Relaxed structures: TlS

In TlS, one Tl atom in 16 (4-fold site) was replaced by Zn, Ge or Cd. All runs used one cell of 32 atoms, in which the atoms and the lattice relaxed.

TlS (I4/mcm), relaxed in PBEsol (Quantum ESPRESSO):
{"group": "I4/mcm", "cell": {"a": 7.687, "c": 6.804}, "sites": [["S", "8h", 0.1766, 0.3234, 0.5], ["Tl", "4a", 0, 0, 0.25], ["Tl", "4b", 0, 0.5, 0.25]]}

Zn substituting for Tl (4-fold site) in TlS (I4/mcm), 1 in 16, relaxed in r2SCAN (VASP):
{"group": "I-4m2", "cell": {"a": 10.989, "c": 13.681}, "sites": [["S", "8i", 0, 0.167, 0.6125], ["S", "8i", 0, 0.1721, 0.1282], ["S", "8i", 0, 0.3256, 0.8748], ["S", "8i", 0, 0.3258, 0.3747], ["Tl", "2a", 0, 0, 0], ["Tl", "2c", 0, 0.5, 0.25], ["Tl", "2d", 0, 0.5, 0.75], ["Tl", "4e", 0, 0, 0.257], ["Tl", "4f", 0, 0.5, 0.5003], ["Tl", "8g", 0.2387, 0.2387, 0.5], ["Tl", "8h", 0.2472, 0.2528, 0.75], ["Zn", "2b", 0, 0, 0.5]]}

Zn substituting for Tl (4-fold site) in TlS (I4/mcm), 1 in 16, relaxed in PBEsol (Quantum ESPRESSO):
{"group": "I-4m2", "cell": {"a": 10.725, "c": 13.495}, "sites": [["S", "8i", 0, 0.1718, 0.612], ["S", "8i", 0, 0.1772, 0.128], ["S", "8i", 0, 0.3202, 0.8749], ["S", "8i", 0, 0.3203, 0.3747], ["Tl", "2a", 0, 0, 0], ["Tl", "2c", 0, 0.5, 0.25], ["Tl", "2d", 0, 0.5, 0.75], ["Tl", "4e", 0, 0, 0.2574], ["Tl", "4f", 0, 0.5, 0.5002], ["Tl", "8g", 0.2418, 0.2418, 0.5], ["Tl", "8h", 0.2472, 0.2527, 0.75], ["Zn", "2b", 0, 0, 0.5]]}

Ge substituting for Tl (4-fold site) in TlS (I4/mcm), 1 in 16, relaxed in r2SCAN (VASP):
{"group": "I-4m2", "cell": {"a": 11.116, "c": 13.741}, "sites": [["Ge", "2b", 0, 0, 0.5], ["S", "8i", 0, 0.1601, 0.5994], ["S", "8i", 0, 0.174, 0.1247], ["S", "8i", 0, 0.3262, 0.3749], ["S", "8i", 0, 0.3273, 0.8757], ["Tl", "2a", 0, 0, 0], ["Tl", "2c", 0, 0.5, 0.25], ["Tl", "2d", 0, 0.5, 0.75], ["Tl", "4e", 0, 0, 0.2542], ["Tl", "4f", 0, 0.5, 0.0003], ["Tl", "8g", 0.2477, 0.2477, 0], ["Tl", "8h", 0.2426, 0.2574, 0.25]]}

Ge substituting for Tl (4-fold site) in TlS (I4/mcm), 1 in 16, relaxed in PBEsol (Quantum ESPRESSO):
{"group": "I-4m2", "cell": {"a": 10.853, "c": 13.551}, "sites": [["Ge", "2b", 0, 0, 0.5], ["S", "8i", 0, 0.1647, 0.6007], ["S", "8i", 0, 0.1783, 0.1257], ["S", "8i", 0, 0.3203, 0.3757], ["S", "8i", 0, 0.3218, 0.8758], ["Tl", "2a", 0, 0, 0], ["Tl", "2c", 0, 0.5, 0.25], ["Tl", "2d", 0, 0.5, 0.75], ["Tl", "4e", 0, 0, 0.2543], ["Tl", "4f", 0, 0.5, 0.0005], ["Tl", "8g", 0.247, 0.247, 0], ["Tl", "8h", 0.2445, 0.2555, 0.25]]}

Cd substituting for Tl (4-fold site) in TlS (I4/mcm), 1 in 16, relaxed in r2SCAN (VASP):
{"group": "I-4m2", "cell": {"a": 10.987, "c": 13.784}, "sites": [["Cd", "2b", 0, 0, 0.5], ["S", "8i", 0, 0.1733, 0.1257], ["S", "8i", 0, 0.1758, 0.6252], ["S", "8i", 0, 0.3262, 0.375], ["S", "8i", 0, 0.3262, 0.8753], ["Tl", "2a", 0, 0, 0], ["Tl", "2c", 0, 0.5, 0.25], ["Tl", "2d", 0, 0.5, 0.75], ["Tl", "4e", 0, 0, 0.253], ["Tl", "4f", 0, 0.5, 0.5], ["Tl", "8g", 0.2423, 0.2423, 0.5], ["Tl", "8h", 0.246, 0.254, 0.75]]}

Cd substituting for Tl (4-fold site) in TlS (I4/mcm), 1 in 16, relaxed in PBEsol (Quantum ESPRESSO):
{"group": "I-4m2", "cell": {"a": 10.735, "c": 13.594}, "sites": [["Cd", "2b", 0, 0, 0.5], ["S", "8i", 0, 0.1782, 0.1258], ["S", "8i", 0, 0.1803, 0.6246], ["S", "8i", 0, 0.3211, 0.8753], ["S", "8i", 0, 0.3211, 0.3749], ["Tl", "2a", 0, 0, 0], ["Tl", "2c", 0, 0.5, 0.25], ["Tl", "2d", 0, 0.5, 0.75], ["Tl", "4e", 0, 0, 0.2533], ["Tl", "4f", 0, 0.5, 0.5], ["Tl", "8g", 0.2434, 0.2434, 0.5], ["Tl", "8h", 0.2464, 0.2536, 0.75]]}
